Relaxed structures: LiInS2

In LiInS2, every Li atom was replaced by Na or K. Each began in the structure of LiInS2, and the atoms and the lattice relaxed within its symmetry.

LiInS2 (P3m1), relaxed in HSE06 (VASP):
{"group": "P3m1", "cell": {"a": 3.794, "c": 6.532}, "sites": [["In", "1b", "1/3", "2/3", 0.4278], ["Li", "1a", 0, 0, 0.999], ["S", "1a", 0, 0, 0.631], ["S", "1c", "2/3", "1/3", 0.1826]]}

LiInS2 (P3m1), relaxed in AM05 (SIESTA):
{"group": "P3m1", "cell": {"a": 3.811, "c": 6.644}, "sites": [["In", "1b", "1/3", "2/3", 0.4279], ["Li", "1a", 0, 0, 0.9967], ["S", "1a", 0, 0, 0.6301], ["S", "1c", "2/3", "1/3", 0.1857]]}

NaInS2 (P3m1), unstable to distortion according to a learned potential, relaxed in HSE06 (VASP):
{"group": "P3m1", "cell": {"a": 3.859, "c": 7.19}, "sites": [["In", "1b", "1/3", "2/3", 0.4273], ["Na", "1a", 0, 0, 0.9872], ["S", "1a", 0, 0, 0.6116], ["S", "1c", "2/3", "1/3", 0.2142]]}

NaInS2 (P3m1), unstable to distortion according to a learned potential, relaxed in AM05 (SIESTA):
{"group": "P3m1", "cell": {"a": 3.875, "c": 7.252}, "sites": [["In", "1b", "1/3", "2/3", 0.427], ["Na", "1a", 0, 0, 0.987], ["S", "1a", 0, 0, 0.6121], ["S", "1c", "2/3", "1/3", 0.2143]]}

KInS2 (P3m1), unstable to distortion according to a learned potential, relaxed in PBEsol (Quantum ESPRESSO):
{"group": "P3m1", "cell": {"a": 3.902, "c": 7.82}, "sites": [["In", "1b", "1/3", "2/3", 0.4269], ["K", "1a", 0, 0, 0.9805], ["S", "1a", 0, 0, 0.5968], ["S", "1c", "2/3", "1/3", 0.2362]]}

KInS2 (P3m1), unstable to distortion according to a learned potential, relaxed in r2SCAN (VASP):
{"group": "P3m1", "cell": {"a": 3.921, "c": 7.898}, "sites": [["In", "1b", "1/3", "2/3", 0.4273], ["K", "1a", 0, 0, 0.9794], ["S", "1a", 0, 0, 0.5961], ["S", "1c", "2/3", "1/3", 0.2376]]}

KInS2 (P3m1), unstable to distortion according to a learned potential, relaxed in AM05 (SIESTA):
{"group": "P3m1", "cell": {"a": 3.942, "c": 7.872}, "sites": [["In", "1b", "1/3", "2/3", 0.4269], ["K", "1a", 0, 0, 0.9813], ["S", "1a", 0, 0, 0.5958], ["S", "1c", "2/3", "1/3", 0.2363]]}
